Trigonal Cu2Ga2Sn from first principles

Cu2Ga2Sn was modelled from Au2Ga2Sn (P-3m1) by replacing Au by Cu.

r2SCAN: meta-GGA DFT, gave the structure
HSE06: hybrid DFT, relaxed for itself

Computing times, on virtual CPUs of a shared AMD EPYC server
Method | k-points | One run
r2SCAN | 10×10×5 | 37 s on 1 CPU
r2SCAN+rVV10 | 10×10×5 | 53 s on 2 CPUs
HSE06 | 8×8×4 | 64 s on 2 CPUs
One run is the wall time to compute the 5-atom cell from scratch, at fixed geometry with those k-points, plus any analysis of its bands, orbitals and charges, which differs between methods.

A machine-learned potential finds that this structure, once disturbed, distorts and gains at least 38 meV per atom. The plasma energy is the unscreened one, from the bands' slopes on the Fermi surface, which was sampled on a fine grid of its own, and not on the k-mesh. It is not the plasmon's energy, which is shifted by transitions between bands. Among metals that have been measured, Drude fits to optical data mostly come within 10% of such values for simple and noble metals. They are up to about 40% lower for transition metals and their compounds, and lower still for strongly correlated ones. The mean over directions is a root mean square. The product ρλ of resistivity and mean free path follows from the Fermi surface alone, which was sampled on a fine grid of its own, and not on the k-mesh. It assumes one mean free path λ for all electrons, and gives neither ρ nor λ by itself. The smaller it is, the less resistivity a thin film's or wire's surfaces add. As a guide to real films it is rough: among metals that have been measured, fits to resistivity against thickness match it for some, and are larger for most, at times tenfold. The mean over directions is a harmonic one. HSE06 tends to make a metal's bands too wide and its moments too large, so a GGA is often nearer to measurement.

The crystal is trigonal (P-3m1). Its primitive cell in extended XYZ format, in Å:
5
Lattice="4.1442 0 0 -2.0721 3.589 0 0 0 5.8535" pbc="T T T"
Ga 0 2.393 3.757
Ga 2.072 1.196 2.097
Sn 0 0 0
Cu 0 2.393 1.278
Cu 2.072 1.196 4.575

Formation energy (eV/atom): r2SCAN gives 0.085, HSE06 gives 0.056
Volume per atom (Å³): r2SCAN gives 17.41, HSE06 gives 17.75
Drude plasma energy (mean over directions), in eV: r2SCAN gives 8.42
Resistivity times mean free path, ρλ (mean over directions), in 10⁻¹⁶ Ω m²: r2SCAN gives 8.60

It has no band gap in r2SCAN. It has none in HSE06 either.

At 0 K, the machine-learned potential PET-OMat-S finds it unstable, with imaginary vibration in a supercell of 40 atoms (down to 28i cm⁻¹). In r2SCAN it is unstable against its elements.